Crystal record: YMnCrC2 (I-4m2)

YMnCrC2 was modelled from YMnFeC2 (I-4m2) by replacing Fe by Cr.

Our DFT code relaxed the cell in PBEsol, with our DFT code's soft PAW datasets, plane waves to 420 eV, Gaussian smearing of 0.1 eV. A copy was also relaxed with the machine-learned potential MACE-MPA-0 and mBEEF (VASP).

Computing times, on virtual CPUs of a shared AMD EPYC server
Method | k-points | One run
PBEsol (our DFT code) | 11×11×11 | 69 s on 1 CPU
mBEEF (VASP) | 11×11×11 | not given
MACE-MPA-0 | n/a | under 1 s on 1 CPU
PBEsol+DMFT (w2dynamics) | 16×16×16 | not given
One run is the wall time to compute the 5-atom cell from scratch, at fixed geometry with those k-points, plus any analysis of its bands, orbitals and charges, which differs between methods. DMFT's k-points and times are for primitive cells, which can have fewer atoms, and one run covers its bands and all the iterations of its loop.

The formation energy's elemental references include diamond-cubic C and antiferromagnetic fcc Mn. mBEEF is a meta-GGA that was fitted to molecules, solids and adsorption together. The spins were started parallel, and another order may lie lower.

The crystal is tetragonal (I-4m2). Its primitive cell in extended XYZ format, in Å:
5
Lattice="0 -3.3663 0 -3.3663 0 0 1.6832 -1.6832 -5.0227" pbc="T T T"
C -1.683 -1.683 -1.47
C 0 -3.366 -3.553
Mn 0 -1.683 -2.511
Cr -1.683 -3.366 -2.511
Y 0 0 0

At 0 K, PBEsol finds no imaginary vibration at the zone centre, though MACE-MPA-0 finds it unstable, with imaginary vibration in a supercell of 20 atoms (down to 66i cm⁻¹).

Formation energy (eV/atom): PBEsol gives −0.249, MACE-MPA-0 gives −0.203
Spin moment per atom (μB): PBEsol gives 0.08, mBEEF gives 0.65
Volume per atom (Å³): PBEsol gives 11.38, MACE-MPA-0 gives 11.78
Bulk modulus (GPa): PBEsol gives 154, MACE-MPA-0 gives 97

It has no band gap in PBEsol, and the states at the Fermi level are mainly Cr d and Mn d. With 15×15×15 k-points in place of 11×11×11, PBEsol gives a spin moment per atom of 0.11 μB. r2SCAN in our DFT code has no result, as its electronic state failed the program's own checks. The hybrid HSE06 in our DFT code has no result, as its electronic state failed the program's own checks. Dynamical mean-field theory (PBEsol+DMFT in w2dynamics; U = 4.5 eV and J = 0.7 eV on Cr d; U = 6 eV and J = 0.76 eV on Mn d) describes the paramagnet at 600 K. Such results depend on U and J. The paramagnet is a Fermi liquid. It has a mass enhancement of 1.4 and no large unscreened d moment.